Trigonal TaPtSe2Te2 from first principles

The starting structure is that of PtSe2 (P-3m1), with 1/2 of the Se replaced by Te and 1/2 of the Pt replaced by Ta in one ordered arrangement.

The geometry is from rev-vdW-DF2 (VASP, 500 eV cutoff) under symmetry constraints.

Computing times, on virtual CPUs of a shared server
Method | k-points | One run
rev-vdW-DF2 (VASP) | 12×12×4 | not given
r2SCAN (GPAW) | 12×12×4 | 4 min on 4 CPUs
One run is the wall time to compute the 6-atom cell from scratch, at fixed geometry with those k-points, plus any analysis of its bands, orbitals and charges, which differs between methods.

A machine-learned potential finds that this structure, once disturbed, distorts and gains at least 12 meV per atom. The density of states is a broadened average over interpolated bands, and can be 20% or more from the value at the Fermi level itself.

Property | rev-vdW-DF2
Formation energy (eV/atom) | −0.391
Volume per atom (Å³) | 24.87
Density of states at E_F (states/eV per atom) | 0.49

It has no band gap in rev-vdW-DF2.

data_TaPtSe2Te2
_symmetry_space_group_name_H-M 'P3m1'
_symmetry_Int_Tables_number 156
_cell_length_a 3.744
_cell_length_b 3.744
_cell_length_c 12.292
_cell_angle_alpha 90
_cell_angle_beta 90
_cell_angle_gamma 120
loop_
_atom_site_label
_atom_site_fract_x
_atom_site_fract_y
_atom_site_fract_z
Se1 0.6667 0.3333 0.8705
Se2 0.3333 0.6667 0.6465
Te1 0.6667 0.3333 0.375
Te2 0.3333 0.6667 0.1036
Ta1 0 0 0.5234
Pt1 0 0 0.9811